Relaxed structures: Zr2CN

Films of Zr2CN with (110) faces were cut to different thicknesses. Each has the bulk's composition, and bare surfaces. Indices refer to the conventional cell of the ordered crystal (P4/mmm). On the cubic axes of the simpler crystal in which C and N aren't told apart, (110) is of the type {100}. The in-plane lattice was held at the bulk's, and all atoms relaxed.

The (110) surface of Zr2CN (P4/mmm), 4.7 Å film, relaxed in PBE (Quantum ESPRESSO):
8
Lattice="4.6479 0 0 0 4.6522 0 0 0 15.3272" pbc="T T F"
C 4.612 2.326 6.499
N 2.288 0 6.55
Zr 4.612 0 6.579
Zr 2.288 2.326 6.598
Zr 2.288 0 8.729
Zr 4.612 2.326 8.749
C 4.612 0 8.829
N 2.288 2.326 8.777
